Trigonal LiYS2 from first principles

LiYS2 was built from NaYS2 (R3m) by replacing Na by Li.

How was it computed?
Structure relaxed by r2SCAN in the program VASP. Also run on that structure: the hybrid HSE06 (Quantum ESPRESSO). Relaxed separately: PBEsol (VASP).

Computing times, on virtual CPUs of a shared Intel Xeon server
Method | k-points | One run
r2SCAN (VASP) | 9×9×9 | not given
PBEsol (VASP) | 9×9×9 | not given
rSCAN (VASP) | 9×9×9 | not given
HSE06 (Quantum ESPRESSO) | 5×5×5 | 11 min on 16 CPUs
DD-RSH-CAM (VASP) | 5×5×5 | not given
HSE06+BSE (VASP) | 7×7×7 | not given
One run is the wall time to compute the 4-atom cell from scratch, at fixed geometry with those k-points, plus any analysis of its bands, orbitals and charges, which differs between methods. One run of DD-RSH-CAM (VASP) leaves out the run for its permittivity. The time of a method with +BSE in its name includes its semilocal bands and screening, but not the run whose gap it borrows.

A machine-learned potential finds that this structure, once disturbed, distorts and gains at least 49 meV per atom. The HSE06 k-mesh misses a band edge, which was reached by a step of 0.18 eV along the r2SCAN bands. The formation energy's elemental references include the S8 molecule.

Where are the atoms?
The crystal is trigonal (R3m). Its primitive cell in POSCAR format:
LiYS2
1.0
-3.8772 0 0
1.9386 -3.3577 0
1.9386 1.1192 6.5716
Li S Y
1 2 1
Direct
0.0119 0.006 0.0179
0.8276 0.4138 0.2414
0.4778 0.2389 0.7166
0.6563 0.8282 0.4845

Li has 6 S at 2.68 to 2.99 Å; Y has 6 S at 2.71 to 2.75 Å.

What does the calculation predict?
Property | r2SCAN | HSE06 | PBEsol
Band gap (eV) | 2.46 | 2.99 | 1.81
Formation energy (eV/atom) | −2.075 | n/a | −1.842
Volume per atom (Å³) | 21.39 | n/a | 20.57
Mean static permittivity | n/a | n/a | 20.5
Harmonic-mean electron mass (m_e) | 0.732 | n/a | 0.653
Harmonic-mean hole mass (m_e) | 0.64 | n/a | 0.57

In r2SCAN the gap is indirect; the valence edge is mainly S p; the conduction edge is mainly Y d. Excitons were added by the Bethe-Salpeter equation (HSE06+BSE, in VASP), on r2SCAN bands moved rigidly to the gap of HSE06. In tests, such excitons' binding energies lay 10 to 90% above those of published calculations. The ions are held still. In a polar crystal their screening weakens the real binding, at times severalfold if it is well under 1 eV. The equation's k-mesh and limited bands can put its refractive index 5% off, or 10% near the absorption edge. HSE06's gap is often 1 to 3 eV too narrow in a wide-gap crystal, and about 1 eV in a thin film, which puts the excitons too low by as much, and an index up to 15% too high. In HSE06+BSE, the lowest direct exciton's binding energy is 0.42 eV, the lowest bright exciton's energy is 3.26 eV and the mean refractive index at 589 nm is 2.64. The binding energy counts from the smallest direct gap, and that exciton is bright.

What has been measured?
A sample of this composition has been made, with a cell that fits R-3m (quoted by Havlák et al., 2015).

What is known of its stability?
At 0 K, PBEsol finds it unstable against strain, though PBEsol in the program GPAW finds no imaginary vibration at the zone centre.